Monoclinic LaScAlBiO6 from first principles

LaScAlBiO6 was derived from LaSc2BiO6 (Pmm2; itself made from BiFeO3 by substitution) by replacing 50% of the Sc by Ti in an ordered pattern, then replacing Ti by Al.

Method
Quantum ESPRESSO relaxed the cell in PBEsol, with PseudoDojo 0.4.1 norm-conserving PBEsol pseudopotentials, cutoffs of 90 Ry for the orbitals and 360 Ry for the density, and Gaussian smearing of 0.1 eV. That geometry also served for optB86b-vdW (VASP).

Computing times, on virtual CPUs of a shared server
Method | k-points | One run
PBEsol (Quantum ESPRESSO) | 9×4×6 | 4.8 min on 8 CPUs
optB86b-vdW (VASP) | 9×4×6 | not given
One run is the wall time to compute the 10-atom cell from scratch, at fixed geometry with those k-points, plus any analysis of its bands, orbitals and charges, which differs between methods.

A machine-learned potential finds that this structure, once disturbed, distorts and gains at least 25 meV per atom. Spin-orbit coupling is left out of the properties listed below, though the crystal holds Bi.

Structure
The crystal is monoclinic (Pm). Its primitive cell in POSCAR format:
LaScAlBiO6
1.0
3.5008 0 0
0 7.6736 0.2588
0 0.1796 4.8865
O Al Sc La Bi
6 1 1 1 1
Direct
0 0.7259 0.1475
0 0.9945 0.4073
0.5 0.7746 0.6539
0 0.3221 0.165
0 0.5128 0.6389
0.5 0.2046 0.748
0 0.7474 0.5245
0 0.2499 0.553
0.5 0.502 0.9888
0.5 0.9663 0.0891

La has 8 O at 2.36 to 2.64 Å; Sc has 5 O at 1.94 to 2.13 Å; Al has 5 O at 1.85 to 1.94 Å.

Properties
Band gap (eV): PBEsol gives 1.92, optB86b-vdW gives 1.97
Formation energy (eV/atom): PBEsol gives −2.731
Volume per atom (Å³): PBEsol gives 13.11
Harmonic-mean electron mass (m_e): optB86b-vdW gives 1.011
Harmonic-mean hole mass (m_e): optB86b-vdW gives 2.46

In PBEsol the gap is indirect; the valence edge is mainly O p; the conduction edge is mainly Bi p and O p. The machine-learned potential MACE-MPA-0 has no result, as it relaxes the crystal to another structure.